Relaxed structures: Ti5RuAlC3

In Ti5RuAlC3, one C atom in 12 (site 3 of 3) was replaced by N or Si. All runs used one cell of 40 atoms, in which the atoms and the lattice relaxed.

Ti5RuAlC3 (R3m), relaxed in r2SCAN:
{"group": "R3m", "cell": {"a": 3.04, "c": 47.298}, "sites": [["Al", "3a", 0, 0, 0.403], ["C", "3a", 0, 0, 0.1412], ["C", "3a", 0, 0, 0.8626], ["C", "3a", 0, 0, 0.9974], ["Ru", "3a", 0, 0, 0.5961], ["Ti", "3a", 0, 0, 0.2199], ["Ti", "3a", 0, 0, 0.3049], ["Ti", "3a", 0, 0, 0.502], ["Ti", "3a", 0, 0, 0.6882], ["Ti", "3a", 0, 0, 0.7848]]}

Ti5RuAlC3 (R3m), relaxed in PBEsol:
{"group": "R3m", "cell": {"a": 3.016, "c": 47.078}, "sites": [["Al", "3a", 0, 0, 0.5969], ["C", "3a", 0, 0, 0.0026], ["C", "3a", 0, 0, 0.1376], ["C", "3a", 0, 0, 0.8587], ["Ru", "3a", 0, 0, 0.404], ["Ti", "3a", 0, 0, 0.2151], ["Ti", "3a", 0, 0, 0.3117], ["Ti", "3a", 0, 0, 0.4981], ["Ti", "3a", 0, 0, 0.695], ["Ti", "3a", 0, 0, 0.7803]]}

Ti5RuAlC3 (R3m), relaxed in r2SCAN+rVV10:
{"group": "R3m", "cell": {"a": 3.033, "c": 47.207}, "sites": [["Al", "3a", 0, 0, 0.403], ["C", "3a", 0, 0, 0.1412], ["C", "3a", 0, 0, 0.8626], ["C", "3a", 0, 0, 0.9974], ["Ru", "3a", 0, 0, 0.5961], ["Ti", "3a", 0, 0, 0.2199], ["Ti", "3a", 0, 0, 0.3048], ["Ti", "3a", 0, 0, 0.502], ["Ti", "3a", 0, 0, 0.6882], ["Ti", "3a", 0, 0, 0.7848]]}

Ti5RuAlC3 (R3m), relaxed in HSE06:
{"group": "R3m", "cell": {"a": 3.026, "c": 47.069}, "sites": [["Al", "3a", 0, 0, 0.403], ["C", "3a", 0, 0, 0.1412], ["C", "3a", 0, 0, 0.8626], ["C", "3a", 0, 0, 0.9974], ["Ru", "3a", 0, 0, 0.5961], ["Ti", "3a", 0, 0, 0.2199], ["Ti", "3a", 0, 0, 0.3048], ["Ti", "3a", 0, 0, 0.502], ["Ti", "3a", 0, 0, 0.6881], ["Ti", "3a", 0, 0, 0.7849]]}

N substituting for C (site 3 of 3) in Ti5RuAlC3 (R3m), 1 in 12, relaxed in r2SCAN:
{"group": "R3m", "cell": {"a": 6.068, "c": 47.246}, "sites": [["Al", "3a", 0, 0, 0.4026], ["Al", "9b", 0.1676, 0.3353, 0.7362], ["C", "3a", 0, 0, 0.1411], ["C", "3a", 0, 0, 0.8625], ["C", "9b", 0, 0.5, 0.8626], ["C", "9b", 0.1667, 0.3334, 0.4744], ["C", "9b", 0.1668, 0.3337, 0.3308], ["N", "3a", 0, 0, 0.9974], ["Ru", "3a", 0, 0, 0.5964], ["Ru", "9b", 0.0021, 0.5011, 0.5962], ["Ti", "3a", 0, 0, 0.2199], ["Ti", "3a", 0, 0, 0.3049], ["Ti", "3a", 0, 0, 0.5019], ["Ti", "3a", 0, 0, 0.6885], ["Ti", "3a", 0, 0, 0.7846], ["Ti", "9b", 0, 0.5, 0.7847], ["Ti", "9b", 0.0019, 0.5009, 0.6882], ["Ti", "9b", 0.1667, 0.3334, 0.8352], ["Ti", "9b", 0.1669, 0.3337, 0.5532], ["Ti", "9b", 0.1672, 0.3343, 0.6385]]}

N substituting for C (site 3 of 3) in Ti5RuAlC3 (R3m), 1 in 12, relaxed in PBEsol:
{"group": "R3m", "cell": {"a": 6.021, "c": 47.031}, "sites": [["Al", "3a", 0, 0, 0.5973], ["Al", "9b", 0.0017, 0.5008, 0.5971], ["C", "3a", 0, 0, 0.1376], ["C", "3a", 0, 0, 0.8588], ["C", "9b", 0, 0.5, 0.8588], ["C", "9b", 0.0003, 0.5001, 0.0025], ["C", "9b", 0.1667, 0.3334, 0.4709], ["N", "3a", 0, 0, 0.0026], ["Ru", "3a", 0, 0, 0.4037], ["Ru", "9b", 0.1678, 0.3355, 0.7372], ["Ti", "3a", 0, 0, 0.2153], ["Ti", "3a", 0, 0, 0.3114], ["Ti", "3a", 0, 0, 0.4982], ["Ti", "3a", 0, 0, 0.695], ["Ti", "3a", 0, 0, 0.7802], ["Ti", "9b", 0.0001, 0.5, 0.4982], ["Ti", "9b", 0.0003, 0.5001, 0.7803], ["Ti", "9b", 0.0013, 0.5006, 0.6946], ["Ti", "9b", 0.1667, 0.3333, 0.5486], ["Ti", "9b", 0.1677, 0.3355, 0.6451]]}

N substituting for C (site 3 of 3) in Ti5RuAlC3 (R3m), 1 in 12, relaxed in r2SCAN+rVV10:
{"group": "R3m", "cell": {"a": 6.055, "c": 47.166}, "sites": [["Al", "3a", 0, 0, 0.5974], ["Al", "9b", 0.0019, 0.5009, 0.5971], ["C", "3a", 0, 0, 0.1375], ["C", "3a", 0, 0, 0.8589], ["C", "9b", 0.0001, 0.5, 0.8589], ["C", "9b", 0.0003, 0.5002, 0.0025], ["C", "9b", 0.1667, 0.3334, 0.4708], ["N", "3a", 0, 0, 0.0026], ["Ru", "3a", 0, 0, 0.4036], ["Ru", "9b", 0.1676, 0.3352, 0.7371], ["Ti", "3a", 0, 0, 0.2154], ["Ti", "3a", 0, 0, 0.3114], ["Ti", "3a", 0, 0, 0.4981], ["Ti", "3a", 0, 0, 0.6952], ["Ti", "3a", 0, 0, 0.78], ["Ti", "9b", 0.0001, 0.5, 0.4981], ["Ti", "9b", 0.0004, 0.5002, 0.78], ["Ti", "9b", 0.001, 0.5005, 0.6949], ["Ti", "9b", 0.1667, 0.3334, 0.5487], ["Ti", "9b", 0.1676, 0.3353, 0.6451]]}

N substituting for C (site 3 of 3) in Ti5RuAlC3 (R3m), 1 in 12, relaxed in HSE06:
{"group": "R3m", "cell": {"a": 6.04, "c": 47.015}, "sites": [["Al", "3a", 0, 0, 0.5974], ["Al", "9b", 0.0019, 0.5009, 0.5972], ["C", "3a", 0, 0, 0.1375], ["C", "3a", 0, 0, 0.8589], ["C", "9b", 0, 0.5, 0.8589], ["C", "9b", 0.0004, 0.5002, 0.0025], ["C", "9b", 0.1667, 0.3334, 0.4708], ["N", "3a", 0, 0, 0.0026], ["Ru", "3a", 0, 0, 0.4035], ["Ru", "9b", 0.1682, 0.3363, 0.7371], ["Ti", "3a", 0, 0, 0.2153], ["Ti", "3a", 0, 0, 0.3116], ["Ti", "3a", 0, 0, 0.4981], ["Ti", "3a", 0, 0, 0.6952], ["Ti", "3a", 0, 0, 0.7801], ["Ti", "9b", 0.0001, 0.5001, 0.4981], ["Ti", "9b", 0.0005, 0.5003, 0.7801], ["Ti", "9b", 0.0009, 0.5005, 0.6949], ["Ti", "9b", 0.1667, 0.3334, 0.5486], ["Ti", "9b", 0.1674, 0.3349, 0.6452]]}

Si substituting for C (site 3 of 3) in Ti5RuAlC3 (R3m), 1 in 12, relaxed in r2SCAN:
{"group": "R3m", "cell": {"a": 6.144, "c": 47.508}, "sites": [["Al", "3a", 0, 0, 0.4055], ["Al", "9b", 0.0096, 0.5048, 0.4035], ["C", "3a", 0, 0, 0.1413], ["C", "3a", 0, 0, 0.8623], ["C", "9b", 0, 0.5, 0.997], ["C", "9b", 0.0003, 0.5002, 0.1414], ["C", "9b", 0.1668, 0.3335, 0.1957], ["Ru", "3a", 0, 0, 0.595], ["Ru", "9b", 0.1708, 0.3416, 0.9287], ["Si", "3a", 0, 0, 0.9981], ["Ti", "3a", 0, 0, 0.2195], ["Ti", "3a", 0, 0, 0.3049], ["Ti", "3a", 0, 0, 0.502], ["Ti", "3a", 0, 0, 0.6875], ["Ti", "3a", 0, 0, 0.7855], ["Ti", "9b", 0.0001, 0.5001, 0.7853], ["Ti", "9b", 0.0227, 0.5114, 0.3027], ["Ti", "9b", 0.1667, 0.3334, 0.8353], ["Ti", "9b", 0.1668, 0.3336, 0.5527], ["Ti", "9b", 0.1824, 0.3649, 0.0238]]}

Si substituting for C (site 3 of 3) in Ti5RuAlC3 (R3m), 1 in 12, relaxed in PBEsol:
{"group": "R3m", "cell": {"a": 6.092, "c": 47.324}, "sites": [["Al", "3a", 0, 0, 0.5942], ["Al", "9b", 0.1705, 0.3409, 0.9297], ["C", "3a", 0, 0, 0.1379], ["C", "3a", 0, 0, 0.8586], ["C", "9b", 0.0002, 0.5001, 0.1379], ["C", "9b", 0.1667, 0.3334, 0.3363], ["C", "9b", 0.1668, 0.3336, 0.1918], ["Ru", "3a", 0, 0, 0.4051], ["Ru", "9b", 0.0092, 0.5046, 0.4048], ["Si", "3a", 0, 0, 0.0017], ["Ti", "3a", 0, 0, 0.2144], ["Ti", "3a", 0, 0, 0.3124], ["Ti", "3a", 0, 0, 0.4981], ["Ti", "3a", 0, 0, 0.6949], ["Ti", "3a", 0, 0, 0.7808], ["Ti", "9b", 0, 0.5, 0.4981], ["Ti", "9b", 0.0005, 0.5002, 0.7808], ["Ti", "9b", 0.033, 0.5165, 0.3093], ["Ti", "9b", 0.1668, 0.3336, 0.5479], ["Ti", "9b", 0.1783, 0.3567, 0.0306]]}

Si substituting for C (site 3 of 3) in Ti5RuAlC3 (R3m), 1 in 12, relaxed in r2SCAN+rVV10:
{"group": "R3m", "cell": {"a": 6.13, "c": 47.427}, "sites": [["Al", "3a", 0, 0, 0.5945], ["Al", "9b", 0.1712, 0.3425, 0.9298], ["C", "3a", 0, 0, 0.1377], ["C", "3a", 0, 0, 0.8587], ["C", "9b", 0.0001, 0.5001, 0.1377], ["C", "9b", 0.1667, 0.3334, 0.3363], ["C", "9b", 0.1668, 0.3337, 0.1919], ["Ru", "3a", 0, 0, 0.405], ["Ru", "9b", 0.0074, 0.5037, 0.4046], ["Si", "3a", 0, 0, 0.0019], ["Ti", "3a", 0, 0, 0.2145], ["Ti", "3a", 0, 0, 0.3125], ["Ti", "3a", 0, 0, 0.498], ["Ti", "3a", 0, 0, 0.6952], ["Ti", "3a", 0, 0, 0.7804], ["Ti", "9b", 0.0001, 0.5001, 0.498], ["Ti", "9b", 0.0003, 0.5002, 0.7806], ["Ti", "9b", 0.0314, 0.5157, 0.3095], ["Ti", "9b", 0.1668, 0.3335, 0.5481], ["Ti", "9b", 0.1779, 0.3559, 0.0307]]}

Si substituting for C (site 3 of 3) in Ti5RuAlC3 (R3m), 1 in 12, relaxed in HSE06:
{"group": "R3m", "cell": {"a": 6.118, "c": 47.279}, "sites": [["Al", "3a", 0, 0, 0.5945], ["Al", "9b", 0.171, 0.342, 0.9298], ["C", "3a", 0, 0, 0.1378], ["C", "3a", 0, 0, 0.8587], ["C", "9b", 0.0001, 0.5001, 0.0029], ["C", "9b", 0.0003, 0.5002, 0.1377], ["C", "9b", 0.1668, 0.3336, 0.1919], ["Ru", "3a", 0, 0, 0.4049], ["Ru", "9b", 0.0107, 0.5054, 0.4045], ["Si", "3a", 0, 0, 0.002], ["Ti", "3a", 0, 0, 0.2144], ["Ti", "3a", 0, 0, 0.3126], ["Ti", "3a", 0, 0, 0.498], ["Ti", "3a", 0, 0, 0.6952], ["Ti", "3a", 0, 0, 0.7805], ["Ti", "9b", 0.0312, 0.5156, 0.3097], ["Ti", "9b", 0.1667, 0.3333, 0.8313], ["Ti", "9b", 0.1667, 0.3334, 0.5479], ["Ti", "9b", 0.1668, 0.3335, 0.114], ["Ti", "9b", 0.178, 0.3561, 0.0307]]}
